Relaxed structures: Mg5ZnSe6

In Mg5ZnSe6, every Mg atom was replaced by Cd or Sn. Each began in the structure of Mg5ZnSe6, and the atoms and the lattice relaxed within its symmetry.

Cd5ZnSe6 (R3), relaxed in PBE:
{"group": "R3", "cell": {"a": 7.491, "c": 21.2}, "sites": [["Cd", "3a", 0, 0, 0.5073], ["Cd", "3a", 0, 0, 0.8345], ["Cd", "9b", 0.0065, 0.6722, 0.0053], ["Se", "3a", 0, 0, 0.2902], ["Se", "3a", 0, 0, 0.6334], ["Se", "3a", 0, 0, 0.9607], ["Se", "9b", 0.0038, 0.6862, 0.132], ["Zn", "3a", 0, 0, 0.1714]]}
